Relaxed structures: ScGeNbO6

One point defect at a time was put into ScGeNbO6: O vacancy (site 3 of 3); Ge vacancy; Ge-on-Nb antisite. The perfect cell has 36 atoms. Its lattice was held, and the atoms relaxed.

ScGeNbO6 (P42nm), relaxed in r2SCAN:
{"group": "P4_2nm", "cell": {"a": 4.654, "c": 9.133}, "sites": [["Ge", "2a", 0, 0, 0.8296], ["Nb", "2a", 0, 0, 0.1671], ["O", "4c", 0.1835, 0.8165, 0.9883], ["O", "4c", 0.1957, 0.8043, 0.6774], ["O", "4c", 0.2078, 0.7922, 0.3181], ["Sc", "2a", 0, 0, 0.4995]]}

ScGeNbO6 (P42nm), relaxed in r2SCAN+D3(BJ)-ATM:
{"group": "P4_2nm", "cell": {"a": 4.645, "c": 9.123}, "sites": [["Ge", "2a", 0, 0, 0.3296], ["Nb", "2a", 0, 0, 0.6669], ["O", "4c", 0.1837, 0.1837, 0.4883], ["O", "4c", 0.1957, 0.1957, 0.1774], ["O", "4c", 0.2079, 0.2079, 0.8182], ["Sc", "2a", 0, 0, 0.9994]]}

A neutral O vacancy (site 3 of 3) in ScGeNbO6 (P42nm), 36-atom cell, relaxed in r2SCAN:
35
Lattice="-4.6537 4.6537 0 -4.6537 -4.6537 0 4.6537 0 9.1332" pbc="T T T"
Sc -4.703 -0.05 0.073
Nb -2.276 -2.276 1.538
Nb -2.334 2.32 1.477
O -3.705 -3.705 1.582
O -5.569 -0.915 1.647
O -0.878 -0.878 1.621
O -3.74 0.914 1.649
O -3.273 -1.34 2.908
O -5.994 1.381 2.908
O -1.345 1.363 2.913
O -3.291 3.309 2.913
Ge -4.627 0.026 3.036
Ge 0.053 0.053 2.963
O -0.884 -0.884 4.444
O 0.861 0.861 4.417
O -5.478 -0.824 4.456
O -3.767 0.887 4.486
Sc -2.286 2.368 4.531
Sc -2.373 -2.373 4.59
Nb -0.12 -0.12 5.996
Nb -4.63 0.024 6.1
O -1.452 -3.273 6.203
O -3.273 -1.452 6.203
O 1.468 -1.327 6.184
O -1.327 1.468 6.184
O -0.802 -0.802 7.516
O -3.643 1.011 7.45
O -0.94 3.714 7.49
Ge 1.834 1.834 7.555
Ge -2.287 2.367 7.579
O 1.514 -1.42 9.026
O 3.124 1.41 9.044
O -1.42 1.514 9.026
O 1.41 3.124 9.044
Sc -4.618 0.036 9.115

A neutral O vacancy (site 3 of 3) in ScGeNbO6 (P42nm), 36-atom cell, relaxed in PBEsol:
35
Lattice="-4.6529 4.6529 0 -4.6529 -4.6529 0 4.6529 0 9.1217" pbc="T T T"
Sc -4.71 -0.057 0.08
Nb -2.274 -2.274 1.537
Nb -2.337 2.316 1.474
O -3.701 -3.701 1.571
O -5.572 -0.919 1.643
O -0.878 -0.878 1.61
O -3.74 0.913 1.639
O -3.268 -1.344 2.904
O -5.997 1.385 2.904
O -1.351 1.367 2.914
O -3.286 3.302 2.914
Ge -4.627 0.026 3.035
Ge 0.054 0.054 2.958
O -0.889 -0.889 4.439
O 0.863 0.863 4.422
O -5.48 -0.827 4.457
O -3.762 0.891 4.488
Sc -2.285 2.368 4.524
Sc -2.373 -2.373 4.586
Nb -0.121 -0.121 5.982
Nb -4.628 0.024 6.092
O -1.45 -3.274 6.183
O -3.274 -1.45 6.183
O 1.468 -1.32 6.17
O -1.32 1.468 6.17
O -3.645 1.007 7.439
O -0.798 -0.798 7.511
Ge 1.83 1.83 7.541
O -0.934 3.718 7.481
Ge -2.285 2.368 7.571
O 1.512 -1.414 9.021
O 3.126 1.404 9.041
O -1.414 1.512 9.021
O 1.404 3.126 9.041
Sc -4.615 0.038 9.104

A neutral O vacancy (site 3 of 3) in ScGeNbO6 (P42nm), 36-atom cell, relaxed in r2SCAN+D3(BJ)-ATM:
35
Lattice="-4.6446 4.6446 0 -4.6446 -4.6446 0 4.6446 0 9.1231" pbc="T T T"
Sc -4.693 -0.049 0.07
Nb -2.271 -2.271 1.535
Nb -2.329 2.316 1.474
O -3.697 -3.697 1.581
O -5.558 -0.913 1.645
O -0.876 -0.876 1.618
O -3.732 0.912 1.646
O -3.267 -1.336 2.906
O -5.981 1.378 2.906
O -1.342 1.36 2.911
O -3.284 3.303 2.911
Ge -4.618 0.026 3.032
Ge 0.052 0.052 2.962
O -0.883 -0.883 4.437
O 0.86 0.86 4.414
O -5.467 -0.823 4.451
O -3.758 0.886 4.481
Sc -2.281 2.363 4.525
Sc -2.368 -2.368 4.584
Nb -0.12 -0.12 5.992
Nb -4.621 0.024 6.092
O -1.449 -3.266 6.198
O -3.266 -1.449 6.198
O 1.466 -1.323 6.178
O -1.323 1.466 6.178
O -3.635 1.01 7.443
O -0.806 -0.806 7.509
Ge 1.829 1.829 7.546
O -0.938 3.707 7.484
Ge -2.282 2.363 7.571
O 1.51 -1.416 9.016
O 3.117 1.406 9.03
O -1.416 1.51 9.016
O 1.406 3.117 9.03
Sc -4.607 0.037 9.104

A neutral Ge vacancy in ScGeNbO6 (P42nm), 36-atom cell, spin-polarized, relaxed in r2SCAN:
35
Lattice="-4.6537 4.6537 0 -4.6537 -4.6537 0 4.6537 0 9.1332" pbc="T T T"
Sc -4.578 -0.023 0.027
Sc -0.169 0.137 0.045
O -5.336 3.252 1.313
O -3.505 -3.999 1.438
Nb -2.397 -2.552 1.557
Nb -2.719 2.714 1.585
O -5.649 -0.853 1.663
O -3.751 0.949 1.682
O -1.503 1.376 2.525
O -3.29 -1.385 2.791
Ge -4.691 -0.01 3.056
O -6.024 1.369 3.074
O -3.255 3.193 3.23
O -5.439 -0.972 4.483
O -3.774 0.783 4.482
Sc -2.084 2.021 4.489
Sc -2.388 -2.223 4.552
O 0.813 1.03 4.631
O -1.276 -0.476 4.756
Nb 0.244 0.025 5.996
O -1.412 -3.169 6.148
O 1.432 -1.484 6.131
Nb -4.696 0.066 6.122
O -3.239 -1.369 6.224
O -1.37 1.375 6.336
O -1.039 3.742 7.448
O 1.009 0.935 7.537
O -3.718 0.988 7.498
Ge -2.382 -2.278 7.584
O -0.973 -0.956 7.559
Ge -2.322 2.322 7.599
O -3.309 -1.378 8.915
O -1.516 -3.02 8.999
O 1.461 -1.517 9.039
O -1.39 1.488 9.021

A neutral Ge vacancy in ScGeNbO6 (P42nm), 36-atom cell, spin-polarized, relaxed in r2SCAN+D3(BJ)-ATM:
35
Lattice="-4.6446 4.6446 0 -4.6446 -4.6446 0 4.6446 0 9.1231" pbc="T T T"
Sc -4.572 -0.03 0.025
Sc -0.174 0.141 0.05
O -5.297 3.236 1.327
O -3.49 -4.003 1.443
Nb -2.383 -2.553 1.554
Nb -2.734 2.72 1.586
O -5.643 -0.851 1.661
O -3.742 0.945 1.678
O -1.505 1.374 2.507
O -3.282 -1.384 2.782
Ge -4.682 -0.014 3.053
O -6.01 1.366 3.079
O -3.253 3.186 3.24
Sc -2.39 -2.212 4.544
O -5.428 -0.975 4.478
O -3.764 0.778 4.477
Sc -2.067 2.001 4.479
O 0.803 1.034 4.62
O -1.278 -0.462 4.741
Nb 0.246 0.021 5.986
O -1.412 -3.159 6.137
O 1.433 -1.486 6.122
Nb -4.689 0.071 6.115
O -3.237 -1.364 6.217
O -1.365 1.369 6.332
O -1.04 3.739 7.443
O -0.971 -0.952 7.544
O 1.01 0.93 7.527
O -3.714 0.989 7.496
Ge -2.382 -2.269 7.574
Ge -2.317 2.318 7.59
O -3.312 -1.37 8.9
O -1.513 -3.002 8.989
O 1.467 -1.512 9.036
O -1.383 1.483 9.01

A neutral Ge-on-Nb antisite in ScGeNbO6 (P42nm), 36-atom cell, spin-polarized, relaxed in r2SCAN:
36
Lattice="-4.6537 4.6537 0 -4.6537 -4.6537 0 4.6537 0 9.1332" pbc="T T T"
Sc 0 0 0.017
Nb -2.327 -2.327 1.527
Nb -2.327 2.327 1.53
O -5.566 -0.913 1.605
O -3.741 0.913 1.605
O -3.745 -3.745 1.658
O -0.909 -0.909 1.658
O -3.295 -1.359 2.913
O -6.012 1.359 2.913
O -1.36 1.36 2.909
O -3.294 3.294 2.909
Ge -4.654 0 2.988
Ge 0 0 3.087
O -5.506 -0.852 4.454
O -3.802 0.852 4.454
Sc -2.327 -2.327 4.571
O -0.846 -0.846 4.553
O 0.846 0.846 4.553
Sc -2.327 2.327 4.577
Ge 0 0 6.044
Nb -4.654 0 6.081
O -1.41 -3.244 6.184
O -3.244 -1.41 6.184
O 1.387 -1.387 6.17
O -1.387 1.387 6.17
O -0.941 -0.941 7.428
O 0.941 0.941 7.428
Ge -2.327 -2.327 7.548
O -3.683 0.97 7.468
O -0.97 3.683 7.468
Ge -2.327 2.327 7.562
O -1.474 -3.179 9.006
O -3.179 -1.474 9.006
O 1.478 -1.478 9.03
Sc 0 0 9.046
O -1.478 1.478 9.03

A neutral Ge-on-Nb antisite in ScGeNbO6 (P42nm), 36-atom cell, spin-polarized, relaxed in PBEsol (doubtful):
36
Lattice="-4.6529 4.6529 0 -4.6529 -4.6529 0 4.6529 0 9.1217" pbc="T T T"
Sc 0 0 0.017
Nb -2.326 -2.326 1.522
Nb -2.326 2.326 1.526
O -3.743 -3.743 1.65
O -5.567 -0.914 1.597
O -0.91 -0.91 1.65
O -3.739 0.914 1.597
O -3.29 -1.363 2.908
O -6.016 1.363 2.908
O -1.363 1.363 2.902
O -3.29 3.29 2.902
Ge -4.653 0 2.985
Ge 0 0 3.085
O -5.507 -0.854 4.453
O -0.852 -0.852 4.548
O -3.799 0.854 4.453
O 0.852 0.852 4.548
Sc -2.326 -2.326 4.564
Sc -2.326 2.326 4.572
Ge 0 0 6.048
O 1.393 -1.393 6.15
Nb -4.653 0 6.075
O -1.393 1.393 6.15
O -1.408 -3.245 6.163
O -3.245 -1.408 6.163
O -0.941 -0.941 7.437
O 0.941 0.941 7.437
Ge -2.326 -2.326 7.538
O -3.691 0.962 7.462
Ge -2.326 2.326 7.546
O -0.962 3.691 7.462
O -1.47 -3.182 9.005
O -3.182 -1.47 9.005
O 1.476 -1.476 9.025
Sc 0 0 9.031
O -1.476 1.476 9.025

A neutral Ge-on-Nb antisite in ScGeNbO6 (P42nm), 36-atom cell, spin-polarized, relaxed in r2SCAN+D3(BJ)-ATM:
36
Lattice="-4.6446 4.6446 0 -4.6446 -4.6446 0 4.6446 0 9.1231" pbc="T T T"
Sc 0 0 0.016
Nb -2.322 -2.322 1.524
Nb -2.322 2.322 1.527
O -5.555 -0.911 1.602
O -3.734 0.911 1.602
O -3.737 -3.737 1.657
O -0.907 -0.907 1.657
O -3.289 -1.355 2.912
O -6 1.355 2.912
O -1.357 1.357 2.908
O -3.288 3.288 2.908
Ge -4.645 0 2.985
Ge 0 0 3.084
O -5.496 -0.851 4.449
O -3.793 0.851 4.449
O -0.845 -0.845 4.548
O 0.845 0.845 4.548
Sc -2.322 -2.322 4.565
Sc -2.322 2.322 4.571
Ge 0 0 6.038
Nb -4.645 0 6.073
O -1.407 -3.238 6.177
O -3.238 -1.407 6.177
O 1.384 -1.384 6.163
O -1.384 1.384 6.163
O -0.94 -0.94 7.421
O 0.94 0.94 7.421
Ge -2.322 -2.322 7.539
O -3.675 0.969 7.461
O -0.969 3.675 7.461
Ge -2.322 2.322 7.553
O -1.471 -3.174 8.996
O -3.174 -1.471 8.996
O 1.474 -1.474 9.02
Sc 0 0 9.036
O -1.474 1.474 9.02
